Relaxed structures: Ru2RhNiAl4

One point defect at a time was put into Ru2RhNiAl4: Ni vacancy; Al-on-Ru antisite; Ru-on-Rh antisite. The perfect cell has 32 atoms. Its lattice was held, and the atoms relaxed.

A neutral Al-on-Ru antisite in Ru2RhNiAl4 (R-3m), 32-atom cell, relaxed in PBE (VASP):
{"group": "R3m", "cell": {"a": 8.41, "c": 20.588}, "sites": [["Al", "3a", 0, 0, 0.1262], ["Al", "3a", 0, 0, 0.258], ["Al", "3a", 0, 0, 0.3846], ["Al", "3a", 0, 0, 0.6251], ["Al", "3a", 0, 0, 0.8732], ["Al", "9b", 0.003, 0.5015, 0.3751], ["Al", "9b", 0.0148, 0.5074, 0.625], ["Al", "9b", 0.1679, 0.3357, 0.4576], ["Al", "9b", 0.1696, 0.3392, 0.2062], ["Ni", "3a", 0, 0, 0.5016], ["Ni", "9b", 0.167, 0.334, 0.8333], ["Rh", "3a", 0, 0, 0.0011], ["Rh", "9b", 0.0119, 0.5059, 0.9971], ["Ru", "3a", 0, 0, 0.7499], ["Ru", "9b", 0.0004, 0.5002, 0.2474], ["Ru", "9b", 0.002, 0.501, 0.7518]]}

A neutral Ru-on-Rh antisite in Ru2RhNiAl4 (R-3m), 32-atom cell, relaxed in PBE (VASP):
{"group": "R-3m", "cell": {"a": 8.41, "c": 20.588}, "sites": [["Al", "6c", 0, 0, 0.1242], ["Al", "6c", 0, 0, 0.3754], ["Al", "18h", 0.0002, 0.5001, 0.8748], ["Al", "18h", 0.0027, 0.5013, 0.6249], ["Ni", "3b", 0, 0, 0.5], ["Ni", "9d", 0, 0.5, 0.5], ["Rh", "9e", 0, 0.5, 0], ["Ru", "3a", 0, 0, 0], ["Ru", "6c", 0, 0, 0.2478], ["Ru", "18h", 0.0021, 0.501, 0.2474]]}
